Tetragonal Zn2HgSSe2 from first principles

Zn2HgSSe2 was built from Cd2HgSSe2 (I-4m2; itself made from CdSe by substitution) by replacing Cd by Zn.

VASP relaxed the cell in PBEsol, with PBE PAW potentials (S, Zn, Se, Hg), a 450 eV cutoff, Gaussian smearing of 0.02 eV. That geometry also served for the hybrid HSE06@PBE (GPAW). A copy was also relaxed with the machine-learned potential PET-OMat-S.

Computing times, on virtual CPUs of a shared server
Method | k-points | One run
PBEsol (VASP) | 6×6×6 | not given
r2SCAN (VASP) | 6×6×6 | not given
HSE06@PBE (GPAW) | 4×4×4 | 15 min on 2 CPUs
PET-OMat-S | n/a | under 1 s on 1 CPU
One run is the wall time to compute the 6-atom cell from scratch, at fixed geometry with those k-points, plus any analysis of its bands, orbitals and charges, which differs between methods.

Spin-orbit coupling is left out of the properties listed below, though the crystal holds Hg. The formation energy's elemental references include the S8 molecule. For the thermal conductivity, force constants were fitted to randomly displaced supercells, with k-meshes of their own, for the phonons' Boltzmann equation with three-phonon, four-phonon and isotope scattering. The crystal is perfect, ordered and at its 0 K volume, and conduction by electrons is left out. With PBEsol, half of 51 measured crystals came within a fifth and nine in ten within a factor of 1.7, not counting the softest and most anharmonic, for which no value is given. Heat that tunnels between modes is added, by Wigner's formula. A random alloy can conduct several times less than an ordered one. A learned potential lacks long-range dipole forces, and is typically 10 to 25% from DFT.

Tetragonal, I-4m2 (No. 119), with a = 4.016 Å, c = 17.325 Å
S 2c (0, 1/2, 1/4)
Se 4f (1/2, 0, 0.0982)
Zn 4e (0, 0, 0.3221)
Hg 2a (0, 0, 0)

Property | PBEsol | HSE06@PBE | PET-OMat-S
Band gap (eV) | 0.37 | 1.38 | n/a
Formation energy (eV/atom) | −0.526 | n/a | −0.542
Volume per atom (Å³) | 23.28 | n/a | 24.59
Mean lattice thermal conductivity at 300 K (W/(m K)) | 1.80 | n/a | 1.76

In PBEsol the gap is direct; the conduction edge is mainly Zn s, Se s and Hg s.

At 0 K, PBEsol finds no imaginary vibration at the zone centre.